Relaxed structures: La2Au3Ag

In La2Au3Ag, one Au atom in 18 (site 1 of 2) was replaced by Cd, In or Hg. All runs used one cell of 36 atoms, in which the atoms and the lattice relaxed.

La2Au3Ag (Fmmm), relaxed in r2SCAN:
{"group": "Fmmm", "cell": {"a": 7.45, "b": 9.547, "c": 16.433}, "sites": [["Ag", "8i", 0, 0, 0.3333], ["Au", "8i", 0, 0, 0.1675], ["Au", "16m", 0, 0.2473, 0.4158], ["La", "8f", 0.25, 0.25, 0.25], ["La", "8g", 0.248, 0, 0]]}

La2Au3Ag (Fmmm), relaxed in PBEsol:
{"group": "Fmmm", "cell": {"a": 7.204, "b": 9.458, "c": 16.381}, "sites": [["Ag", "8i", 0, 0, 0.3334], ["Au", "8i", 0, 0, 0.1678], ["Au", "16m", 0, 0.2478, 0.4161], ["La", "8f", 0.25, 0.25, 0.25], ["La", "8g", 0.2479, 0, 0]]}

La2Au3Ag (Fmmm), relaxed in HSE06:
{"group": "Fmmm", "cell": {"a": 7.449, "b": 9.579, "c": 16.512}, "sites": [["Ag", "8i", 0, 0, 0.3334], ["Au", "8i", 0, 0, 0.1672], ["Au", "16m", 0, 0.2479, 0.416], ["La", "8f", 0.25, 0.25, 0.25], ["La", "8g", 0.2485, 0, 0]]}

Cd substituting for Au (site 1 of 2) in La2Au3Ag (Fmmm), 1 in 18, relaxed in r2SCAN:
{"group": "Fmm2", "cell": {"a": 9.522, "b": 22.244, "c": 16.576}, "sites": [["Ag", "4a", 0, 0, 0.0014], ["Ag", "4a", 0, 0, 0.3364], ["Ag", "8c", 0, 0.1556, 0.4994], ["Ag", "8c", 0, 0.1775, 0.833], ["Au", "4a", 0, 0, 0.835], ["Au", "8c", 0, 0.1641, 0.9982], ["Au", "8c", 0, 0.1715, 0.3355], ["Au", "8d", 0.2451, 0, 0.2494], ["Au", "8d", 0.2492, 0, 0.5817], ["Au", "16e", 0.2468, 0.1628, 0.583], ["Au", "16e", 0.2485, 0.1715, 0.7504], ["Cd", "4a", 0, 0, 0.5002], ["La", "8b", 0.25, 0.25, 0.4253], ["La", "8c", 0, 0.0842, 0.1694], ["La", "8c", 0, 0.0845, 0.6756], ["La", "8c", 0, 0.2491, 0.1591], ["La", "16e", 0.2403, 0.085, 0.9101]]}

Cd substituting for Au (site 1 of 2) in La2Au3Ag (Fmmm), 1 in 18, relaxed in PBEsol:
{"group": "Fmm2", "cell": {"a": 9.45, "b": 21.382, "c": 16.518}, "sites": [["Ag", "4a", 0, 0, 0.0013], ["Ag", "4a", 0, 0, 0.337], ["Ag", "8c", 0, 0.1508, 0.4989], ["Ag", "8c", 0, 0.1829, 0.833], ["Au", "4a", 0, 0, 0.8353], ["Au", "8c", 0, 0.1608, 0.9975], ["Au", "8c", 0, 0.1742, 0.3362], ["Au", "8d", 0.2454, 0, 0.2494], ["Au", "8d", 0.2497, 0, 0.5826], ["Au", "16e", 0.2472, 0.1583, 0.5834], ["Au", "16e", 0.2492, 0.1759, 0.7496], ["Cd", "4a", 0, 0, 0.5009], ["La", "8b", 0.25, 0.25, 0.4313], ["La", "8c", 0, 0.0847, 0.1722], ["La", "8c", 0, 0.085, 0.6784], ["La", "8c", 0, 0.2494, 0.1533], ["La", "16e", 0.2401, 0.0856, 0.907]]}

Cd substituting for Au (site 1 of 2) in La2Au3Ag (Fmmm), 1 in 18, relaxed in HSE06:
{"group": "Fmm2", "cell": {"a": 9.392, "b": 22.192, "c": 16.958}, "sites": [["Ag", "4a", 0, 0, 0.3374], ["Ag", "4a", 0, 0, 0.9999], ["Ag", "8c", 0, 0.1533, 0.4992], ["Ag", "8c", 0, 0.1809, 0.8332], ["Au", "4a", 0, 0, 0.8358], ["Au", "8c", 0, 0.163, 0.996], ["Au", "8c", 0, 0.1731, 0.3381], ["Au", "8d", 0.2459, 0, 0.2485], ["Au", "8d", 0.2492, 0, 0.5844], ["Au", "16e", 0.2484, 0.1613, 0.5846], ["Au", "16e", 0.2497, 0.1733, 0.2485], ["Cd", "4a", 0, 0, 0.4998], ["La", "8b", 0.25, 0.25, 0.4302], ["La", "8c", 0, 0.084, 0.1706], ["La", "8c", 0, 0.0846, 0.6773], ["La", "8c", 0, 0.2493, 0.156], ["La", "16e", 0.2394, 0.0854, 0.9069]]}

In substituting for Au (site 1 of 2) in La2Au3Ag (Fmmm), 1 in 18, relaxed in r2SCAN:
{"group": "Fmm2", "cell": {"a": 9.511, "b": 22.233, "c": 16.611}, "sites": [["Ag", "4a", 0, 0, 0.0013], ["Ag", "4a", 0, 0, 0.337], ["Ag", "8c", 0, 0.1532, 0.4994], ["Ag", "8c", 0, 0.1784, 0.8329], ["Au", "4a", 0, 0, 0.8349], ["Au", "8c", 0, 0.1637, 0.9978], ["Au", "8c", 0, 0.1724, 0.336], ["Au", "8d", 0.2445, 0, 0.2494], ["Au", "8d", 0.2495, 0, 0.5821], ["Au", "16e", 0.2469, 0.163, 0.5831], ["Au", "16e", 0.2489, 0.1721, 0.7502], ["In", "4a", 0, 0, 0.501], ["La", "8b", 0.25, 0.25, 0.4262], ["La", "8c", 0, 0.0838, 0.1692], ["La", "8c", 0, 0.0845, 0.6756], ["La", "8c", 0, 0.2489, 0.1585], ["La", "16e", 0.2413, 0.0851, 0.9095]]}

In substituting for Au (site 1 of 2) in La2Au3Ag (Fmmm), 1 in 18, relaxed in PBEsol:
{"group": "Fmm2", "cell": {"a": 9.456, "b": 21.425, "c": 16.508}, "sites": [["Ag", "4a", 0, 0, 0.0015], ["Ag", "4a", 0, 0, 0.3374], ["Ag", "8c", 0, 0.1498, 0.499], ["Ag", "8c", 0, 0.1827, 0.833], ["Au", "4a", 0, 0, 0.8351], ["Au", "8c", 0, 0.161, 0.9975], ["Au", "8c", 0, 0.1741, 0.3362], ["Au", "8d", 0.2449, 0, 0.2494], ["Au", "8d", 0.2495, 0, 0.5826], ["Au", "16e", 0.2471, 0.1589, 0.5833], ["Au", "16e", 0.2493, 0.1759, 0.7497], ["In", "4a", 0, 0, 0.5015], ["La", "8b", 0.25, 0.25, 0.4308], ["La", "8c", 0, 0.0844, 0.1716], ["La", "8c", 0, 0.0851, 0.6782], ["La", "8c", 0, 0.249, 0.1538], ["La", "16e", 0.2408, 0.0857, 0.9071]]}

In substituting for Au (site 1 of 2) in La2Au3Ag (Fmmm), 1 in 18, relaxed in HSE06:
{"group": "Fmm2", "cell": {"a": 9.505, "b": 22.132, "c": 16.785}, "sites": [["Ag", "4a", 0, 0, 0.001], ["Ag", "4a", 0, 0, 0.3377], ["Ag", "8c", 0, 0.1515, 0.4993], ["Ag", "8c", 0, 0.1807, 0.833], ["Au", "4a", 0, 0, 0.8348], ["Au", "8c", 0, 0.1628, 0.9972], ["Au", "8c", 0, 0.1733, 0.3367], ["Au", "8d", 0.2448, 0, 0.2491], ["Au", "8d", 0.2485, 0, 0.5832], ["Au", "16e", 0.2478, 0.1614, 0.5838], ["Au", "16e", 0.2498, 0.1739, 0.7493], ["In", "4a", 0, 0, 0.5013], ["La", "8b", 0.25, 0.25, 0.4294], ["La", "8c", 0, 0.0837, 0.1704], ["La", "8c", 0, 0.0846, 0.6767], ["La", "8c", 0, 0.249, 0.1559], ["La", "16e", 0.2407, 0.0853, 0.9078]]}

Hg substituting for Au (site 1 of 2) in La2Au3Ag (Fmmm), 1 in 18, relaxed in r2SCAN:
{"group": "Fmm2", "cell": {"a": 9.526, "b": 22.274, "c": 16.564}, "sites": [["Ag", "4a", 0, 0, 0.0004], ["Ag", "4a", 0, 0, 0.334], ["Ag", "8c", 0, 0.1594, 0.4996], ["Ag", "8c", 0, 0.1743, 0.833], ["Au", "4a", 0, 0, 0.8349], ["Au", "8c", 0, 0.1649, 0.9983], ["Au", "8c", 0, 0.1699, 0.3351], ["Au", "8d", 0.2467, 0, 0.2501], ["Au", "8d", 0.2469, 0, 0.083], ["Au", "16e", 0.247, 0.1639, 0.5829], ["Au", "16e", 0.2482, 0.17, 0.7505], ["Hg", "4a", 0, 0, 0.4995], ["La", "8b", 0.25, 0.25, 0.4227], ["La", "8c", 0, 0.0839, 0.6732], ["La", "8c", 0, 0.084, 0.1684], ["La", "8c", 0, 0.249, 0.1614], ["La", "16e", 0.243, 0.0845, 0.9119]]}

Hg substituting for Au (site 1 of 2) in La2Au3Ag (Fmmm), 1 in 18, relaxed in PBEsol:
{"group": "Fmm2", "cell": {"a": 9.449, "b": 21.404, "c": 16.522}, "sites": [["Ag", "4a", 0, 0, 0.0005], ["Ag", "4a", 0, 0, 0.3349], ["Ag", "8c", 0, 0.154, 0.4991], ["Ag", "8c", 0, 0.181, 0.8331], ["Au", "4a", 0, 0, 0.8353], ["Au", "8c", 0, 0.1611, 0.9975], ["Au", "8c", 0, 0.1739, 0.3359], ["Au", "8d", 0.2466, 0, 0.2498], ["Au", "8d", 0.2472, 0, 0.0836], ["Au", "16e", 0.2473, 0.1592, 0.5835], ["Au", "16e", 0.2489, 0.1749, 0.7498], ["Hg", "4a", 0, 0, 0.5], ["La", "8b", 0.25, 0.25, 0.4298], ["La", "8c", 0, 0.0845, 0.6764], ["La", "8c", 0, 0.0845, 0.1716], ["La", "8c", 0, 0.2492, 0.1548], ["La", "16e", 0.2424, 0.0852, 0.9083]]}

Hg substituting for Au (site 1 of 2) in La2Au3Ag (Fmmm), 1 in 18, relaxed in HSE06:
{"group": "Fmm2", "cell": {"a": 9.354, "b": 22.235, "c": 17.008}, "sites": [["Ag", "4a", 0, 0, 0.3352], ["Ag", "4a", 0, 0, 0.9992], ["Ag", "8c", 0, 0.1564, 0.4993], ["Ag", "8c", 0, 0.1786, 0.8334], ["Au", "4a", 0, 0, 0.8364], ["Au", "8c", 0, 0.1633, 0.9957], ["Au", "8c", 0, 0.1723, 0.3383], ["Au", "8d", 0.2473, 0, 0.2486], ["Au", "8d", 0.2484, 0, 0.0855], ["Au", "16e", 0.2487, 0.1622, 0.5849], ["Au", "16e", 0.2497, 0.1721, 0.2484], ["Hg", "4a", 0, 0, 0.4981], ["La", "8b", 0.25, 0.25, 0.4286], ["La", "8c", 0, 0.0838, 0.17], ["La", "8c", 0, 0.0841, 0.6751], ["La", "8c", 0, 0.2493, 0.1577], ["La", "16e", 0.242, 0.085, 0.9084]]}
